Computed properties of VHfTaSe6 (R3)

The starting structure is that of HfSe2 (P-3m1), with 1/3 of the Hf replaced by V and 1/3 of the Hf replaced by Ta in one ordered arrangement.

Method
GPAW relaxed the cell in PBE+D3(BJ), with GPAW's PBE PAW data sets, plane waves to 500 eV, Gaussian smearing of 0.1 eV, D3(BJ) dispersion.

Computing times, on virtual CPUs of a shared server
Method | k-points | One run
PBE+D3(BJ) (GPAW) | 6×6×6 | 2.3 min on 8 CPUs
One run is the wall time to compute the 9-atom cell from scratch, at fixed geometry with those k-points, plus any analysis of its bands, orbitals and charges, which differs between methods.

The density of states is a broadened average over interpolated bands, and can be 20% or more from the value at the Fermi level itself. The spins were started parallel, and another order may lie lower. The k-mesh alone can make changes of about 3% in the density of states, so its trend here is hardly resolved.

Structure
The crystal is trigonal, R3 (No. 146, hexagonal axes), with a = 6.101 Å, c = 18.072 Å. Its sites are V 3a (0, 0, 0.0000); Se 9b (0.3388, 0.0122, 0.2447), 9b (0.3207, 0.3281, 0.0887); Hf 3a (0, 0, 0.6667); Ta 3a (0, 0, 1/3).

Properties
Formation energy (eV/atom): PBE+D3(BJ) gives −0.915
Spin moment per atom (μB): PBE+D3(BJ) gives 0.19
Volume per atom (Å³): PBE+D3(BJ) gives 21.58
Density of states at E_F (states/eV per atom): PBE+D3(BJ) gives 0.46

It has no band gap in PBE+D3(BJ), and the states at the Fermi level are mainly V d and Se p.